Crystal record: CoVN2 (R-3m)

CoVN2 was modelled from MnVN2 (R-3m; itself made from CrN by substitution) by replacing Mn by Co.

Method
We optimised the atoms and lattice with plane-wave PBE in VASP, keeping the symmetry. We then ran r2SCAN (VASP) and all-electron PBEsol (FLEUR) on the result. For comparison we relaxed it with the machine-learned potential MACE-MPA-0.

Computing times, on virtual CPUs of a shared server
Method | k-points | One run
PBE (VASP) | 14×14×14 | not given
PBEsol (FLEUR) | 14×14×14 | 14 min on 2 CPUs
r2SCAN (VASP) | 14×14×14 | not given
MACE-MPA-0 | n/a | under 1 s on 1 CPU
One run is the wall time to compute the 4-atom cell from scratch, at fixed geometry with those k-points, plus any analysis of its bands, orbitals and charges, which differs between methods.

A machine-learned potential finds that this structure, once disturbed, distorts and gains at least 32 meV per atom. The density of states is a broadened average over interpolated bands, and can be 20% or more from the value at the Fermi level itself. The Fermi velocity is from interpolated bands, which at times puts it 10 to 20% too low. Bulk CoVN2 was computed with parallel spins. At its relaxed geometry under PBE, the lower of two antiparallel starts ends about 15 meV per magnetic atom higher, and no other order was tried.

Properties
Property | PBE | MACE-MPA-0 | r2SCAN | PBEsol
Formation energy (eV/atom) | −0.277 | −0.299 | n/a | n/a
Spin moment per atom (μB) | 0.43 | n/a | 0.50 | 0.38
Volume per atom (Å³) | 8.50 | 8.25 | n/a | n/a
Bulk modulus (GPa) | n/a | 195 | n/a | n/a
Density of states at E_F (states/eV per atom) | 0.53 | n/a | 0.34 | 0.64
Mean Fermi velocity (10⁵ m/s) | 2.7 | n/a | 2.2 | 2.6

It has no band gap in PBE, and the states at the Fermi level are mainly V d and Co d.

Stability
At 0 K, MACE-MPA-0 finds it unstable, with imaginary vibration at the zone centre (down to 189i cm⁻¹).

Structure
Trigonal, R-3m (No. 166, hexagonal axes), with a = 2.926 Å, c = 13.763 Å
N 6c (0, 0, 0.2486)
V 3a (0, 0, 0)
Co 3b (0, 0, 1/2)